VFeTiO5 (Cm)

This crystal was derived from MnFeTiO5 (Amm2; itself made from Fe2TiO5 by substitution) by replacing Mn by V.

Method
PBEsol: plane-wave DFT, gave the structure
HSE06: hybrid DFT, at the PBEsol geometry
PET-OMat-S: machine-learned potential, relaxed for itself

Computing times, on virtual CPUs of a shared Intel Xeon (Granite Rapids) server
Method | k-points | One run
PBEsol | 3×10×10 | 87 s on 16 CPUs
r2SCAN | 3×10×10 | 4.1 min on 6 CPUs
HSE06 | 2×5×5 | 10 min on 4 CPUs
PET-OMat-S | n/a | under 1 s on 1 CPU
One run is the wall time to compute the 16-atom cell from scratch, at fixed geometry with those k-points, plus any analysis of its bands, orbitals and charges, which differs between methods.

To within 0.02 Å, the relaxed crystal has the higher symmetry Amm2. In a test of crystals so near a higher symmetry, about one in twenty had stopped over 1 meV per atom short of its minimum. The spins were started antiparallel, and another order may lie lower.

Structure
data_VFeTiO5
_symmetry_space_group_name_H-M 'Cm'
_symmetry_Int_Tables_number 8
_cell_length_a 9.751
_cell_length_b 3.595
_cell_length_c 10.021
_cell_angle_alpha 90
_cell_angle_beta 90
_cell_angle_gamma 90
loop_
_atom_site_label
_atom_site_fract_x
_atom_site_fract_y
_atom_site_fract_z
O1 0.6942 0 0.6854
O2 0.3345 0 0.8303
O3 0.3345 0 0.1698
O4 0.6942 0 0.3146
O5 0.9366 0 0.6226
O6 0.0545 0 0.8776
O7 0.2187 0 0.5
O8 0.7677 0 0
O9 0.0545 0 0.1224
O10 0.9366 0 0.3775
Ti1 0.7851 0 0.5
Ti2 0.1981 0 0
V1 0.8794 0 0.7967
V2 0.8794 0 0.2033
Fe1 0.116 0 0.6962
Fe2 0.116 0 0.3037

Properties
Band gap (eV): PBEsol gives 0.11, HSE06 gives 1.81
Formation energy (eV/atom): PBEsol gives −2.290
Volume per atom (Å³): PBEsol gives 10.98, PET-OMat-S gives 11.86
Bulk modulus (GPa): PET-OMat-S gives 164

The PBEsol gap is so narrow that the bands may be crossed or inverted.

Stability
At 0 K, PET-OMat-S finds no imaginary vibration in a supercell of 64 atoms.